Lu2AuZn (Pm)

This crystal was built from Y2AuZn (Pm) by replacing Y by Lu.

We optimised the atoms and lattice with plane-wave r2SCAN, keeping the symmetry. For comparison we relaxed it with PBEsol.

Computing times, on virtual CPUs of a shared AMD EPYC server
Method | k-points | One run
r2SCAN | 11×9×8 | 2 min on 1 CPU
PBEsol | 11×9×8 | 82 s on 1 CPU
r2SCAN+SOC | 11×9×8 | 2.7 min on 2 CPUs
One run is the wall time to compute the 4-atom cell from scratch, at fixed geometry with those k-points, plus any analysis of its bands, orbitals and charges, which differs between methods.

The plasma energy is the unscreened one, from the bands' slopes on the Fermi surface, which was sampled on a fine grid of its own, and not on the k-mesh. It is not the plasmon's energy, which is shifted by transitions between bands. Among metals that have been measured, Drude fits to optical data mostly come within 10% of such values for simple and noble metals. They are up to about 40% lower for transition metals and their compounds, and lower still for strongly correlated ones. The mean over directions is a root mean square. Spin-orbit coupling can matter with Au: in tests on metals with 5d elements, it lowered the plasma energy by 5% typically and 17% at most. The product ρλ of resistivity and mean free path follows from the Fermi surface alone, which was sampled on a fine grid of its own, and not on the k-mesh. It assumes one mean free path λ for all electrons, and gives neither ρ nor λ by itself. The smaller it is, the less resistivity a thin film's or wire's surfaces add. As a guide to real films it is rough: among metals that have been measured, fits to resistivity against thickness match it for some, and are larger for most, at times tenfold. The mean over directions is a harmonic one. Spin-orbit coupling can matter with Au: in tests on W and Pt, it raised ρλ by 10 to 25%.

Property | r2SCAN | PBEsol
Formation energy (eV/atom) | −0.646 | −0.582
Volume per atom (Å³) | 21.72 | 21.08
Drude plasma energy (mean over directions), in eV | 3.65 | 3.40
Resistivity times mean free path, ρλ (mean over directions), in 10⁻¹⁶ Ω m² | 18.2 | 18.8

It has no band gap in r2SCAN. The hybrid HSE06 in a DFT program has no result, as its relaxation didn't settle in 14 steps.

At 0 K, PBEsol finds almost no stiffness against one strain.

data_Lu2AuZn
_symmetry_space_group_name_H-M 'Pm'
_symmetry_Int_Tables_number 6
_cell_length_a 3.603
_cell_length_b 4.534
_cell_length_c 5.463
_cell_angle_alpha 90
_cell_angle_beta 103.21
_cell_angle_gamma 90
loop_
_atom_site_label
_atom_site_fract_x
_atom_site_fract_y
_atom_site_fract_z
Zn1 0.5471 0.5 0.1153
Lu1 0.9943 0 0.9954
Lu2 0.2298 0.5 0.5663
Au1 0.6773 0 0.4383